Relaxed structures: Ni2B

In Ni2B, one Ni atom in 16 was replaced by Cu or Zn. All runs used one cell of 24 atoms, in which the atoms and the lattice relaxed.

Cu substituting for Ni in Ni2B (I4/mcm), 1 in 16, relaxed in PBEsol (VASP):
{"group": "Imm2", "cell": {"a": 6.993, "b": 8.427, "c": 6.951}, "sites": [["B", "8e", 0.244, 0.3701, 0.7518], ["B", "8e", 0.2492, 0.3755, 0.2504], ["Cu", "2a", 0, 0, 0.1645], ["Ni", "2a", 0, 0, 0.8268], ["Ni", "2b", 0, 0.5, 0.1699], ["Ni", "2b", 0, 0.5, 0.8313], ["Ni", "4c", 0.1692, 0, 0.4966], ["Ni", "4c", 0.1693, 0.5, 0.5023], ["Ni", "4d", 0, 0.2486, 0.3307], ["Ni", "4d", 0, 0.2492, 0.6676], ["Ni", "8e", 0.1685, 0.2499, 0.001]]}

Zn substituting for Ni in Ni2B (I4/mcm), 1 in 16, relaxed in PBEsol (VASP):
{"group": "Imm2", "cell": {"a": 7.044, "b": 8.435, "c": 6.951}, "sites": [["B", "8e", 0.2371, 0.3645, 0.7543], ["B", "8e", 0.2482, 0.377, 0.2507], ["Ni", "2a", 0, 0, 0.8239], ["Ni", "2b", 0, 0.5, 0.1705], ["Ni", "2b", 0, 0.5, 0.8314], ["Ni", "4c", 0.1691, 0.5, 0.5044], ["Ni", "4c", 0.17, 0, 0.4926], ["Ni", "4d", 0, 0.2466, 0.3292], ["Ni", "4d", 0, 0.2476, 0.666], ["Ni", "8e", 0.1684, 0.2496, 0.0028], ["Zn", "2a", 0, 0, 0.1581]]}
